Relaxed structures: HgZnAl6

Biaxial strain was applied to HgZnAl6 in the (110) plane. Positive strain is tensile. The atoms and the rest of the lattice relaxed, so that the only stress is the imposed one.

HgZnAl6 (P4/mmm), unstable to distortion according to a learned potential, relaxed in PBEsol (VASP):
{"group": "P4/mmm", "cell": {"a": 4.071, "c": 8.124}, "sites": [["Al", "1c", 0.5, 0.5, 0], ["Al", "1d", 0.5, 0.5, 0.5], ["Al", "4i", 0, 0.5, 0.2624], ["Hg", "1a", 0, 0, 0], ["Zn", "1b", 0, 0, 0.5]]}

HgZnAl6 (P4/mmm), -2.4% biaxial strain in the (110) plane, relaxed in r2SCAN (VASP):
{"group": "Cmmm", "cell": {"a": 5.599, "b": 5.883, "c": 7.913}, "sites": [["Al", "2b", 0, 0.5, 0], ["Al", "2c", 0, 0.5, 0.5], ["Al", "8m", 0.25, 0.25, 0.2616], ["Hg", "2a", 0, 0, 0], ["Zn", "2d", 0, 0, 0.5]]}

HgZnAl6 (P4/mmm), -2.4% biaxial strain in the (110) plane, relaxed in PBEsol (VASP):
{"group": "Cmmm", "cell": {"a": 5.619, "b": 5.922, "c": 7.93}, "sites": [["Al", "2b", 0, 0.5, 0], ["Al", "2c", 0, 0.5, 0.5], ["Al", "8m", 0.25, 0.25, 0.2613], ["Hg", "2a", 0, 0, 0], ["Zn", "2d", 0, 0, 0.5]]}

HgZnAl6 (P4/mmm), -1.2% biaxial strain in the (110) plane, relaxed in r2SCAN (VASP):
{"group": "Cmmm", "cell": {"a": 5.668, "b": 5.788, "c": 8.011}, "sites": [["Al", "2b", 0, 0.5, 0], ["Al", "2c", 0, 0.5, 0.5], ["Al", "8m", 0.25, 0.25, 0.2624], ["Hg", "2a", 0, 0, 0], ["Zn", "2d", 0, 0, 0.5]]}

HgZnAl6 (P4/mmm), -1.2% biaxial strain in the (110) plane, relaxed in PBEsol (VASP):
{"group": "Cmmm", "cell": {"a": 5.688, "b": 5.811, "c": 8.027}, "sites": [["Al", "2b", 0, 0.5, 0], ["Al", "2c", 0, 0.5, 0.5], ["Al", "8m", 0.25, 0.25, 0.2619], ["Hg", "2a", 0, 0, 0], ["Zn", "2d", 0, 0, 0.5]]}

HgZnAl6 (P4/mmm), +1.2% biaxial strain in the (110) plane, relaxed in r2SCAN (VASP):
{"group": "Cmmm", "cell": {"a": 5.677, "b": 5.806, "c": 8.205}, "sites": [["Al", "2b", 0, 0.5, 0], ["Al", "2c", 0, 0.5, 0.5], ["Al", "8m", 0.25, 0.25, 0.2629], ["Hg", "2a", 0, 0, 0], ["Zn", "2d", 0, 0, 0.5]]}

HgZnAl6 (P4/mmm), +1.2% biaxial strain in the (110) plane, relaxed in PBEsol (VASP):
{"group": "Cmmm", "cell": {"a": 5.69, "b": 5.826, "c": 8.222}, "sites": [["Al", "2b", 0, 0.5, 0], ["Al", "2c", 0, 0.5, 0.5], ["Al", "8m", 0.25, 0.25, 0.2622], ["Hg", "2a", 0, 0, 0], ["Zn", "2d", 0, 0, 0.5]]}

HgZnAl6 (P4/mmm), +2.4% biaxial strain in the (110) plane, relaxed in r2SCAN (VASP):
{"group": "Cmmm", "cell": {"a": 5.582, "b": 5.874, "c": 8.303}, "sites": [["Al", "2b", 0, 0.5, 0], ["Al", "2c", 0, 0.5, 0.5], ["Al", "8m", 0.25, 0.25, 0.2627], ["Hg", "2a", 0, 0, 0], ["Zn", "2d", 0, 0, 0.5]]}

HgZnAl6 (P4/mmm), +2.4% biaxial strain in the (110) plane, relaxed in PBEsol (VASP):
{"group": "Cmmm", "cell": {"a": 5.581, "b": 5.895, "c": 8.32}, "sites": [["Al", "2b", 0, 0.5, 0], ["Al", "2c", 0, 0.5, 0.5], ["Al", "8m", 0.25, 0.25, 0.2622], ["Hg", "2a", 0, 0, 0], ["Zn", "2d", 0, 0, 0.5]]}

HgZnAl6 (P4/mmm), +2.4% biaxial strain in the (110) plane, other dimensions held, relaxed in r2SCAN (VASP):
{"group": "Cmmm", "cell": {"a": 5.737, "b": 5.874, "c": 8.303}, "sites": [["Al", "2b", 0, 0.5, 0], ["Al", "2c", 0, 0.5, 0.5], ["Al", "8m", 0.25, 0.25, 0.2632], ["Hg", "2a", 0, 0, 0], ["Zn", "2d", 0, 0, 0.5]]}

HgZnAl6 (P4/mmm), +2.4% biaxial strain in the (110) plane, other dimensions held, relaxed in PBEsol (VASP):
{"group": "Cmmm", "cell": {"a": 5.757, "b": 5.895, "c": 8.32}, "sites": [["Al", "2b", 0, 0.5, 0], ["Al", "2c", 0, 0.5, 0.5], ["Al", "8m", 0.25, 0.25, 0.2625], ["Hg", "2a", 0, 0, 0], ["Zn", "2d", 0, 0, 0.5]]}
